Relaxed structures: CaMgIn

In CaMgIn, one Mg atom in 16 was replaced by Zn or Sn. All runs used one cell of 48 atoms, in which the atoms and the lattice relaxed.

CaMgIn (P4/nmm), relaxed in r2SCAN:
{"group": "P4/nmm", "origin": 2, "cell": {"a": 4.52, "c": 8.202}, "sites": [["Ca", "2c", 0.25, 0.25, 0.6546], ["In", "2c", 0.25, 0.25, 0.2438], ["Mg", "2a", 0.25, 0.75, 0]]}

CaMgIn (P4/nmm), relaxed in PBEsol:
{"group": "P4/nmm", "origin": 2, "cell": {"a": 4.476, "c": 8.146}, "sites": [["Ca", "2c", 0.25, 0.25, 0.6531], ["In", "2c", 0.25, 0.25, 0.2455], ["Mg", "2a", 0.25, 0.75, 0]]}

Zn substituting for Mg in CaMgIn (P4/nmm), 1 in 16, relaxed in r2SCAN:
{"group": "I-42m", "cell": {"a": 12.773, "c": 16.312}, "sites": [["Ca", "8i", 0.1239, 0.1239, 0.6733], ["Ca", "8i", 0.1247, 0.1247, 0.171], ["Ca", "16j", 0.1243, 0.3736, 0.828], ["In", "8i", 0.1216, 0.1216, 0.8809], ["In", "8i", 0.1255, 0.1255, 0.3776], ["In", "16j", 0.1252, 0.3745, 0.6218], ["Mg", "2b", 0, 0, 0.5], ["Mg", "4c", 0, 0.5, 0], ["Mg", "8f", 0, 0.2462, 0], ["Mg", "8g", 0, 0.2495, 0.5], ["Mg", "8i", 0.2495, 0.2495, 0.4996], ["Zn", "2a", 0, 0, 0]]}

Zn substituting for Mg in CaMgIn (P4/nmm), 1 in 16, relaxed in PBEsol:
{"group": "I-42m", "cell": {"a": 12.641, "c": 16.216}, "sites": [["Ca", "8i", 0.1239, 0.1239, 0.6742], ["Ca", "8i", 0.125, 0.125, 0.1718], ["Ca", "16j", 0.1243, 0.3734, 0.8271], ["In", "8i", 0.1213, 0.1213, 0.8798], ["In", "8i", 0.1255, 0.1255, 0.3767], ["In", "16j", 0.1251, 0.3745, 0.6226], ["Mg", "2b", 0, 0, 0.5], ["Mg", "4c", 0, 0.5, 0], ["Mg", "8f", 0, 0.2457, 0], ["Mg", "8g", 0, 0.2495, 0.5], ["Mg", "8i", 0.2496, 0.2496, 0.4995], ["Zn", "2a", 0, 0, 0]]}

Sn substituting for Mg in CaMgIn (P4/nmm), 1 in 16, relaxed in r2SCAN:
{"group": "I-42m", "cell": {"a": 12.893, "c": 16.154}, "sites": [["Ca", "8i", 0.1233, 0.1233, 0.6701], ["Ca", "8i", 0.1243, 0.1243, 0.1718], ["Ca", "16j", 0.1233, 0.3755, 0.3294], ["In", "8i", 0.1257, 0.1257, 0.3793], ["In", "8i", 0.1271, 0.1271, 0.878], ["In", "16j", 0.1255, 0.3736, 0.1217], ["Mg", "2b", 0, 0, 0.5], ["Mg", "4c", 0, 0.5, 0], ["Mg", "8f", 0, 0.2508, 0], ["Mg", "8g", 0, 0.2499, 0.5], ["Mg", "8i", 0.2495, 0.2495, 0.5001], ["Sn", "2a", 0, 0, 0]]}

Sn substituting for Mg in CaMgIn (P4/nmm), 1 in 16, relaxed in PBEsol:
{"group": "I-42m", "cell": {"a": 12.755, "c": 16.067}, "sites": [["Ca", "8i", 0.1234, 0.1234, 0.671], ["Ca", "8i", 0.124, 0.124, 0.1724], ["Ca", "16j", 0.1231, 0.3753, 0.3284], ["In", "8i", 0.1257, 0.1257, 0.3782], ["In", "8i", 0.1274, 0.1274, 0.8769], ["In", "16j", 0.1255, 0.3735, 0.1226], ["Mg", "2b", 0, 0, 0.5], ["Mg", "4c", 0, 0.5, 0], ["Mg", "8f", 0, 0.2504, 0], ["Mg", "8g", 0, 0.2499, 0.5], ["Mg", "8i", 0.2495, 0.2495, 0.5], ["Sn", "2a", 0, 0, 0]]}
